Crystal record: TaW4MoAs6 (P3m1)

TaW4MoAs6 was modelled from TaW4MoN6 (P3m1; itself made from WN by substitution) by replacing N by As.

Method
We optimised the atoms and lattice with plane-wave r2SCAN in VASP, keeping the symmetry. For comparison we relaxed it with PBEsol (Quantum ESPRESSO) and the machine-learned potential PET-MAD-S 1.6.

Computing times, on virtual CPUs of a shared Intel Xeon server
Method | k-points | One run
r2SCAN (VASP) | 11×11×2 | not given
r2SCAN (GPAW) | 11×11×2 | 9.4 min on 8 CPUs
PBEsol (Quantum ESPRESSO) | 11×11×2 | not given
r2SCAN-L (VASP) | 11×11×2 | not given
TPSS (VASP) | 11×11×2 | not given
PET-MAD-S 1.6 | n/a | under 1 s on 1 CPU
One run is the wall time to compute the 12-atom cell from scratch, at fixed geometry with those k-points, plus any analysis of its bands, orbitals and charges, which differs between methods.

The cell's proportions changed by 38% as it relaxed. The density of states is a broadened average over interpolated bands, and can be 20% or more from the value at the Fermi level itself.

Properties
Formation energy (eV/atom): r2SCAN gives 0.410, PBEsol gives 0.352, PET-MAD-S 1.6 gives 0.388
Volume per atom (Å³): r2SCAN gives 17.74, PBEsol gives 17.07, PET-MAD-S 1.6 gives 17.53
Density of states within 0.4 eV of E_F (states/eV per atom): r2SCAN gives 0.95, PBEsol gives 0.96

It has no band gap in r2SCAN.

Stability
At 0 K, PET-MAD-S 1.6 finds it unstable against strain. In r2SCAN it is unstable against its elements.

Structure
The crystal is trigonal (P3m1). Its primitive cell in extended XYZ format, in Å:
12
Lattice="3.0616 0 0 -1.5308 2.6514 0 0 0 26.2299" pbc="T T T"
As 0 1.768 0.385
As 1.531 0.884 4.714
As 0 1.768 9.047
As 1.531 0.884 13.356
As 0 1.768 17.966
As 1.531 0.884 22.284
Mo 0 1.768 11.596
Ta 1.531 0.884 15.96
W 0 1.768 2.927
W 1.531 0.884 7.254
W 0 1.768 20.501
W 1.531 0.884 24.831